Relaxed structures: CuNO3

In CuNO3, one Cu atom in 8 was replaced by Ag or Cd. All runs used one cell of 40 atoms, in which the atoms and the lattice relaxed.

Ag substituting for Cu in CuNO3 (R-3c), 1 in 8, relaxed in r2SCAN (VASP):
{"group": "R-3", "cell": {"a": 9.466, "c": 15.93}, "sites": [["Ag", "3b", 0, 0, 0.5], ["Cu", "3a", 0, 0, 0], ["Cu", "9d", 0, 0.5, 0.5], ["Cu", "9e", 0, 0.5, 0], ["N", "6c", 0, 0, 0.2422], ["N", "18f", 0.0047, 0.5085, 0.7452], ["O", "18f", 0.0001, 0.135, 0.2428], ["O", "18f", 0.0014, 0.6285, 0.2471], ["O", "18f", 0.0247, 0.832, 0.0796], ["O", "18f", 0.0269, 0.2049, 0.596]]}

Ag substituting for Cu in CuNO3 (R-3c), 1 in 8, relaxed in PBEsol (VASP):
{"group": "R-3", "cell": {"a": 9.417, "c": 15.863}, "sites": [["Ag", "3b", 0, 0, 0.5], ["Cu", "3a", 0, 0, 0], ["Cu", "9d", 0, 0.5, 0.5], ["Cu", "9e", 0, 0.5, 0], ["N", "6c", 0, 0, 0.2401], ["N", "18f", 0.0036, 0.5081, 0.7446], ["O", "18f", 0.0012, 0.8647, 0.7589], ["O", "18f", 0.0027, 0.6297, 0.2475], ["O", "18f", 0.024, 0.831, 0.0787], ["O", "18f", 0.0252, 0.2024, 0.5964]]}

Cd substituting for Cu in CuNO3 (R-3c), 1 in 8, relaxed in r2SCAN (VASP):
{"group": "R-3", "cell": {"a": 9.405, "c": 15.953}, "sites": [["Cd", "3b", 0, 0, 0.5], ["Cu", "3a", 0, 0, 0], ["Cu", "9d", 0, 0.5, 0.5], ["Cu", "9e", 0, 0.5, 0], ["N", "6c", 0, 0, 0.2471], ["N", "18f", 0.0048, 0.5069, 0.7461], ["O", "18f", 0.0014, 0.8645, 0.7532], ["O", "18f", 0.0018, 0.6319, 0.2484], ["O", "18f", 0.0244, 0.2024, 0.5891], ["O", "18f", 0.0247, 0.8325, 0.0806]]}

Cd substituting for Cu in CuNO3 (R-3c), 1 in 8, relaxed in PBEsol (VASP):
{"group": "R-3", "cell": {"a": 9.369, "c": 15.878}, "sites": [["Cd", "3b", 0, 0, 0.5], ["Cu", "3a", 0, 0, 0], ["Cu", "9d", 0, 0.5, 0.5], ["Cu", "9e", 0, 0.5, 0], ["N", "6c", 0, 0, 0.2454], ["N", "18f", 0.0043, 0.507, 0.7451], ["O", "18f", 0.0024, 0.8643, 0.7547], ["O", "18f", 0.0028, 0.6325, 0.2486], ["O", "18f", 0.023, 0.2012, 0.5903], ["O", "18f", 0.0239, 0.8318, 0.08]]}
